Trigonal Pb4SSeTe2 from first principles

Pb4SSeTe2 was derived from Cd4SSeTe2 (R3m; itself made from Cd4SeTe3 by substitution) by replacing Cd by Pb.

How was it computed?
VASP relaxed the cell in PBEsol, with PBE PAW potentials (S, Se, Te, Pb_d), a 450 eV cutoff, Gaussian smearing of 0.02 eV. That geometry also served for the hybrid B3LYP (PySCF). A copy was also relaxed with the machine-learned potential PET-OMAD-S.

Computing times, on virtual CPUs of a shared server
Method | k-points | One run
PBEsol (VASP) | 6×6×6 | not given
r2SCAN (VASP) | 6×6×6 | not given
B3LYP (PySCF) | 3×3×3 | 48 min on 1 CPU
PET-OMAD-S | n/a | under 1 s on 1 CPU
One run is the wall time to compute the 8-atom cell from scratch, at fixed geometry with those k-points, plus any analysis of its bands, orbitals and charges, which differs between methods.

The cell's proportions changed by 60% as it relaxed. A machine-learned potential finds that this structure, once disturbed, distorts and gains at least 133 meV per atom. The B3LYP k-mesh misses a band edge, which was reached by a step of 0.36 eV along the PBEsol bands. Spin-orbit coupling is left out of the properties listed below, though the crystal holds Pb and Te. The formation energy's elemental references include the S8 molecule. In PBEsol, the conduction edge lies off the points of symmetry and was only roughly located, which at times puts the electron mass 10% or more off.

Where are the atoms?
The crystal is trigonal (R3m). Its primitive cell in fractional coordinates:
a, b, c = 5.284, 5.284, 11.208 Å; α, β, γ = 103.64°, 103.64°, 60°
S 0.1778 0.1778 0.5333
Se 0.9212 0.9212 0.7637
Pb 0.009 0.009 0.027
Pb 0.26 0.26 0.7799
Pb 0.518 0.518 0.5539
Pb 0.7668 0.7668 0.3004
Te 0.4249 0.4249 0.2746
Te 0.6723 0.6723 0.017

What is known of its stability?
At 0 K, PET-OMAD-S finds it unstable against strain.

What does the calculation predict?
Property | Method and value
Band gap (eV) | PBEsol gives 0.69, B3LYP gives 1.54
Formation energy (eV/atom) | PBEsol gives −0.281, PET-OMAD-S gives −0.272
Volume per atom (Å³) | PBEsol gives 32.60, PET-OMAD-S gives 31.12
Harmonic-mean electron mass (m_e) | PBEsol gives 0.660

In PBEsol the gap is indirect; the conduction edge is mainly Pb p.